Monoclinic Si8C5Ge3 from first principles

The starting structure is that of SiC (P6_3mc), with 3/8 of the C replaced by Ge in one ordered arrangement.

r2SCAN: meta-GGA DFT (VASP), gave the structure
PBEsol: plane-wave DFT (VASP), relaxed for itself
PET-OMat-S: machine-learned potential, relaxed for itself

Computing times, on virtual CPUs of a shared server
Method | k-points | One run
r2SCAN (VASP) | 10×6×10 | not given
r2SCAN (GPAW) | 10×6×10 | 15 min on 8 CPUs
PBEsol (VASP) | 10×6×10 | not given
LAK (VASP) | 10×6×10 | not given
PET-OMat-S | n/a | under 1 s on 1 CPU
One run is the wall time to compute the 16-atom cell from scratch, at fixed geometry with those k-points, plus any analysis of its bands, orbitals and charges, which differs between methods.

The density of states is a broadened average over interpolated bands, and can be 20% or more from the value at the Fermi level itself. The formation energy's elemental references include diamond-cubic C.

The crystal is monoclinic, Cm (No. 8), with a = 22.881 Å, b = 3.330 Å, c = 5.953 Å, β = 104.7°. Its sites are C 2a (0.1355, 0, 0.822), 2a (0.7482, 0, 0.753), 2a (0.9950, 0, 0.954), 2a (0.3686, 0, 0.711), 2a (0.2505, 0, 0.259); Si 2a (0.0475, 0, 0.741), 2a (0.7719, 0, 0.111), 2a (0.6615, 0, 0.701), 2a (0.9062, 0, 0.861), 2a (0.5179, 0, 0.123), 2a (0.2782, 0, 0.620), 2a (0.1661, 0, 0.148), 2a (0.4016, 0, 0.455); Ge 2a (0.8747, 0, 0.197), 2a (0.6213, 0, 0.300), 2a (0.5032, 0, 0.493).

Method | Formation energy (eV/atom) | Volume per atom (Å³) | Bulk modulus (GPa) | Density of states within 0.4 eV of E_F (states/eV per atom)
r2SCAN | 0.194 | 13.71 | n/a | 0.09
PBEsol | 0.199 | 13.58 | n/a | 0.14
PET-OMat-S | 0.211 | 13.89 | 128 | n/a

It has no band gap in r2SCAN. The tight-binding model GFN1-xTB has no result, as it failed a test of convergence.

At 0 K, PET-OMat-S finds no imaginary vibration in a supercell of 32 atoms. In r2SCAN it is unstable against its elements.